Crystal record: Mn3WB8 (Fmmm)

This crystal was derived from MnB2 (P6/mmm) by replacing 25% of the Mn by W in an ordered pattern.

How was it computed?
r2SCAN: meta-GGA DFT, gave the structure
HISS: hybrid DFT, relaxed for itself

Computing times, on virtual CPUs of a shared AMD EPYC server
Method | k-points | One run
r2SCAN | 8×8×8 | 2.2 min on 1 CPU
r2SCAN+rVV10 | 8×8×8 | 1.7 min on 1 CPU
HISS | 8×8×8 | 1.8 min on 12 CPUs
PBEsol+DMFT (w2dynamics) | 8×8×8 | not given
One run is the wall time to compute the 12-atom cell from scratch, at fixed geometry with those k-points, plus any analysis of its bands, orbitals and charges, which differs between methods. DMFT's k-points and times are for primitive cells, which can have fewer atoms, and one run covers its bands and all the iterations of its loop.

r2SCAN tends to overstate a metal's moments. The formation energy's elemental references include antiferromagnetic fcc Mn. HISS tends to make a metal's bands too wide and its moments too large, so a GGA is often nearer to measurement. HISS is a doubly range-separated hybrid on PBE, with exact exchange only at middle range. Bulk Mn3WB8 was computed with parallel spins. At its relaxed geometry under PBEsol, the lower of two antiparallel starts ends about 35 meV per magnetic atom higher, and no other order was tried. That test may not hold for r2SCAN, which finds much larger moments.

Where are the atoms?
The crystal is orthorhombic (Fmmm). Its primitive cell in POSCAR format:
Mn3WB8
1.0
-3.0182 0 -3.2325
3.0182 0 -3.2325
0 -5.1896 3.2325
B W Mn
8 1 3
Direct
0.5816 0.5816 0.6646
0.5835 0.0835 0.167
0.0835 0.5835 0.167
0.083 0.083 0.6646
0.4165 0.9165 0.833
0.4184 0.4184 0.3354
0.917 0.917 0.3354
0.9165 0.4165 0.833
0 0 0
0 0.5 0.5
0.5 0 0.5
0.5 0.5 0

What does the calculation predict?
Property | Method and value
Formation energy (eV/atom) | r2SCAN gives −0.253
Spin moment per atom (μB) | r2SCAN gives 0.84, HISS gives 0.95
Volume per atom (Å³) | r2SCAN gives 8.44, HISS gives 8.78

It has no band gap in r2SCAN, and the states at the Fermi level are mainly Mn d, B p and W d. It has none in HISS either. PBEsol in a DFT program disagrees on the spin moment per atom, giving 0.49 μB. The machine-learned potential MACE-MPA-0 disagrees on the volume per atom, giving 7.69 Å³. Dynamical mean-field theory (PBEsol+DMFT in w2dynamics; U = 6 eV and J = 0.76 eV on Mn d) describes the paramagnet at 600 K. Such results depend on U and J. The paramagnet is a bad metal, in which d electrons of Mn scatter too strongly to form quasiparticles, so it has no mass enhancement. It has unscreened d moments of up to 2.6 μB.

What is known of its stability?
At 0 K, r2SCAN finds no imaginary vibration at the zone centre, though the machine-learned potential MACE-MPA-0 finds it unstable, with imaginary vibration at the zone centre (down to 70i cm⁻¹).